Relaxed structures: BaCaTi2O6

A uniaxial stress strained BaCaTi2O6 along [110]. Positive strain is tensile. Indices refer to the conventional cell of the ordered crystal (P4mm). The atoms and the rest of the lattice relaxed, so that the only stress is the imposed one.

BaCaTi2O6 (P4mm), relaxed in PBE (VASP):
{"group": "P4mm", "cell": {"a": 3.901, "c": 8.553}, "sites": [["Ba", "1b", 0.5, 0.5, 0.1933], ["Ca", "1b", 0.5, 0.5, 0.673], ["O", "1a", 0, 0, 0.2486], ["O", "1a", 0, 0, 0.72], ["O", "2c", 0, 0.5, 0.4945], ["O", "2c", 0, 0.5, 0.9637], ["Ti", "1a", 0, 0, 0.4609], ["Ti", "1a", 0, 0, 0.9276]]}

BaCaTi2O6 (P4mm), -1% uniaxial strain along [110], relaxed in PBE (VASP):
{"group": "Cmm2", "cell": {"a": 5.462, "b": 5.5, "c": 8.75}, "sites": [["Ba", "2b", 0, 0.5, 0.811], ["Ca", "2b", 0, 0.5, 0.3321], ["O", "2a", 0, 0, 0.279], ["O", "2a", 0, 0, 0.746], ["O", "4c", 0.25, 0.25, 0.035], ["O", "4c", 0.25, 0.25, 0.5031], ["Ti", "2a", 0, 0, 0.0762], ["Ti", "2a", 0, 0, 0.5395]]}

BaCaTi2O6 (P4mm), +1% uniaxial strain along [110], relaxed in PBE (VASP):
{"group": "Cmm2", "cell": {"a": 5.539, "b": 5.573, "c": 8.333}, "sites": [["Ba", "2b", 0, 0.5, 0.1983], ["Ca", "2b", 0, 0.5, 0.6806], ["O", "2a", 0, 0, 0.2414], ["O", "2a", 0, 0, 0.7191], ["O", "4c", 0.25, 0.25, 0.4915], ["O", "4c", 0.25, 0.25, 0.9618], ["Ti", "2a", 0, 0, 0.4611], ["Ti", "2a", 0, 0, 0.9328]]}

BaCaTi2O6 (P4mm), +2% uniaxial strain along [110], relaxed in PBE (VASP):
{"group": "Cmm2", "cell": {"a": 5.55, "b": 5.628, "c": 8.186}, "sites": [["Ba", "2b", 0, 0.5, 0.2016], ["Ca", "2b", 0, 0.5, 0.6866], ["O", "2a", 0, 0, 0.2361], ["O", "2a", 0, 0, 0.7186], ["O", "4c", 0.25, 0.25, 0.4892], ["O", "4c", 0.25, 0.25, 0.9602], ["Ti", "2a", 0, 0, 0.4615], ["Ti", "2a", 0, 0, 0.9369]]}

BaCaTi2O6 (P4mm), +2% uniaxial strain along [110], other dimensions held, relaxed in PBE (VASP):
{"group": "Cmm2", "cell": {"a": 5.518, "b": 5.628, "c": 8.552}, "sites": [["Ba", "2b", 0, 0.5, 0.1922], ["Ca", "2b", 0, 0.5, 0.6711], ["O", "2a", 0, 0, 0.2497], ["O", "2a", 0, 0, 0.7206], ["O", "4c", 0.25, 0.25, 0.4948], ["O", "4c", 0.25, 0.25, 0.9637], ["Ti", "2a", 0, 0, 0.4615], ["Ti", "2a", 0, 0, 0.9278]]}
